Monoclinic Zr6C5N from first principles

Zr6C5N was derived from TiN (Fm-3m) by replacing 83.3% of the N by C in an ordered pattern, then replacing Ti by Zr.

Method
LDA: plane-wave DFT, gave the structure
PET-OMat-S: machine-learned potential, relaxed for itself
r2SCAN: meta-GGA DFT, relaxed for itself

Computing times, on virtual CPUs of a shared Intel Xeon (Granite Rapids) server
Method | k-points | One run
LDA | 8×8×7 | 2.3 min on 2 CPUs
r2SCAN | 8×8×7 | 3.3 min on 2 CPUs
PET-OMat-S | n/a | under 1 s on 1 CPU
One run is the wall time to compute the 12-atom cell from scratch, at fixed geometry with those k-points, plus any analysis of its bands, orbitals and charges, which differs between methods.

The density of states is a broadened average over interpolated bands, and can be 20% or more from the value at the Fermi level itself. The formation energy's elemental references include diamond-cubic C.

Structure
{"space_group": "C2/m (No. 12)", "abc_angstrom": [5.663, 9.809, 5.662], "angles": [90, 109.47, 90], "sites": [["C", "4g", 0, 0.3331, 0], ["C", "2a", 0, 0, 0], ["C", "4h", 0, 0.167, 0.5], ["N", "2d", 0, 0.5, 0.5], ["Zr", "8j", 0.2504, 0.1663, 0.25], ["Zr", "4i", 0.7492, 0, 0.2498]]}

Properties
Formation energy (eV/atom): LDA gives −1.164, PET-OMat-S gives −1.100, r2SCAN gives −1.251
Volume per atom (Å³): LDA gives 12.36, PET-OMat-S gives 12.92, r2SCAN gives 12.91
Bulk modulus (GPa): PET-OMat-S gives 218
Density of states within 0.4 eV of E_F (states/eV per atom): LDA gives 0.18, r2SCAN gives 0.15

It has no band gap in LDA, and the states at the Fermi level are mainly Zr d and C p.

Stability
At 0 K, PET-OMat-S finds no imaginary vibration at the zone centre.